Crystal record: Ag2KVF6 (Fm-3m)

Ag2KVF6 was derived from Rb2KScF6 (Fm-3m) by replacing Sc by V, then replacing Rb by Ag.

PBEsol: plane-wave DFT (GPAW), gave the structure
SevenNet-0: machine-learned potential, relaxed for itself

Computing times, on virtual CPUs of a shared server
Method | k-points | One run
PBEsol (GPAW) | 6×6×6 | 1.7 min on 4 CPUs
r2SCAN (GPAW) | 6×6×6 | 2.9 min on 8 CPUs
SevenNet-0 | n/a | under 1 s on 1 CPU
One run is the wall time to compute the 10-atom cell from scratch, at fixed geometry with those k-points, plus any analysis of its bands, orbitals and charges, which differs between methods.

A machine-learned potential finds that this structure, once disturbed, distorts and gains at least 140 meV per atom. The density of states is a broadened average over interpolated bands, and can be 20% or more from the value at the Fermi level itself. PBEsol often misses the gap of magnetic compounds like this one. The spins were started parallel, and another order may lie lower. The k-mesh alone can make changes of about 3% in the density of states, so its trend here is hardly resolved.

The crystal is cubic (Fm-3m). Its primitive cell in fractional coordinates:
a, b, c = 6.094, 6.094, 6.094 Å; α, β, γ = 60°, 60°, 60°
F 0.7821 0.2179 0.2179
F 0.2179 0.2179 0.7821
F 0.2179 0.7821 0.7821
F 0.2179 0.7821 0.2179
F 0.7821 0.2179 0.7821
F 0.7821 0.7821 0.2179
K 0.5 0.5 0.5
V 0 0 0
Ag 0.75 0.75 0.75
Ag 0.25 0.25 0.25

Formation energy (eV/atom): PBEsol gives −1.893
Spin moment per atom (μB): PBEsol gives 0.16
Volume per atom (Å³): PBEsol gives 16.00, SevenNet-0 gives 16.63
Density of states at E_F (states/eV per atom): PBEsol gives 0.79

It has no band gap in PBEsol, and the states at the Fermi level are mainly V d.

At 0 K, SevenNet-0 finds it unstable, with imaginary vibration at the zone centre (down to 128i cm⁻¹).